Crystal record: Hg2Mg3Se4Te (Imm2)

This crystal was modelled from Hg2Zn3Se4Te (Imm2; itself made from ZnSe by substitution) by replacing Zn by Mg.

We optimised the atoms and lattice with plane-wave r2SCAN in VASP, keeping the symmetry. We then ran the hybrid HSE06 (VASP) on the result. For comparison we relaxed it with PBEsol (VASP) and the machine-learned potential MACE-MPA-0.

Computing times, on virtual CPUs of a shared AMD EPYC server
Method | k-points | One run
r2SCAN (VASP) | 8×8×8 | 4.6 min on 16 CPUs
PBEsol (VASP) | 8×8×8 | 3 min on 6 CPUs
HSE06 (VASP) | 4×4×4 | 21 min on 16 CPUs
MACE-MPA-0 | n/a | under 1 s on 1 CPU
One run is the wall time to compute the 10-atom cell from scratch, at fixed geometry with those k-points, plus any analysis of its bands, orbitals and charges, which differs between methods.

Spin-orbit coupling is left out of the properties listed below, though the crystal holds Hg and Te.

Orthorhombic, Imm2 (No. 44), with a = 4.356 Å, b = 4.361 Å, c = 30.312 Å
Mg 2a (0, 0, 0.6109), 2a (0, 0, 0.2040), 2a (0, 0, 0.7964)
Se 2b (1/2, 0, 0.1573), 2b (0, 1/2, 0.2498), 2b (1/2, 0, 0.3416), 2b (0, 1/2, 0.4448)
Te 2b (0, 1/2, 0.0549)
Hg 2a (0, 0, 0.9968), 2a (0, 0, 0.3936)

Property | r2SCAN | HSE06 | PBEsol | MACE-MPA-0
Band gap (eV) | 0.74 | 1.14 | 0.36 | n/a
Formation energy (eV/atom) | −0.913 | n/a | −0.747 | −0.784
Volume per atom (Å³) | 28.79 | n/a | 28.47 | 29.96
Bulk modulus (GPa) | n/a | n/a | n/a | 40
Harmonic-mean electron mass (m_e) | 0.132 | n/a | 0.078 | n/a

In r2SCAN the gap is direct; the valence edge is mainly Te p and Se p; the conduction edge is mainly Hg s and Se s.

At 0 K, MACE-MPA-0 finds no imaginary vibration in a supercell of 40 atoms.